Relaxed structures: Zr3TiO

One point defect at a time was put into Zr3TiO: O vacancy; Ti vacancy. The perfect cell has 35 atoms. Its lattice was held, and the atoms relaxed.

A neutral O vacancy in Zr3TiO (Pm-3m), 35-atom cell, relaxed in r2SCAN:
{"group": "R-3", "cell": {"a": 16.75, "c": 7.754}, "sites": [["O", "18f", 0.0477, 0.8092, 0.6656], ["Ti", "3b", 0, 0, 0.5], ["Ti", "18f", 0.0472, 0.8103, 0.1653], ["Zr", "9d", 0, 0.5, 0.5], ["Zr", "18f", 0.0232, 0.9055, 0.835], ["Zr", "18f", 0.0239, 0.4047, 0.8345], ["Zr", "18f", 0.0716, 0.2144, 0.5003]]}

A neutral O vacancy in Zr3TiO (Pm-3m), 35-atom cell, relaxed in PBEsol:
{"group": "R-3", "cell": {"a": 16.572, "c": 7.672}, "sites": [["O", "18f", 0.0477, 0.8093, 0.6659], ["Ti", "3b", 0, 0, 0.5], ["Ti", "18f", 0.0471, 0.8105, 0.1652], ["Zr", "9d", 0, 0.5, 0.5], ["Zr", "18f", 0.023, 0.9056, 0.8351], ["Zr", "18f", 0.0239, 0.4048, 0.8344], ["Zr", "18f", 0.0714, 0.2142, 0.5005]]}

A neutral Ti vacancy in Zr3TiO (Pm-3m), 35-atom cell, relaxed in r2SCAN:
{"group": "R-3", "cell": {"a": 16.75, "c": 7.754}, "sites": [["O", "3b", 0, 0, 0.5], ["O", "18f", 0.0471, 0.8111, 0.165], ["Ti", "18f", 0.0479, 0.8099, 0.6663], ["Zr", "9e", 0, 0.5, 0], ["Zr", "18f", 0.0258, 0.4039, 0.3257], ["Zr", "18f", 0.0279, 0.9065, 0.3375], ["Zr", "18f", 0.0748, 0.2205, 0.9955]]}

A neutral Ti vacancy in Zr3TiO (Pm-3m), 35-atom cell, relaxed in PBEsol:
{"group": "R-3", "cell": {"a": 16.572, "c": 7.672}, "sites": [["O", "3b", 0, 0, 0.5], ["O", "18f", 0.0474, 0.8105, 0.1659], ["Ti", "18f", 0.0481, 0.81, 0.6675], ["Zr", "9e", 0, 0.5, 0], ["Zr", "18f", 0.025, 0.4045, 0.329], ["Zr", "18f", 0.0271, 0.9065, 0.3355], ["Zr", "18f", 0.0736, 0.2178, 0.9964]]}
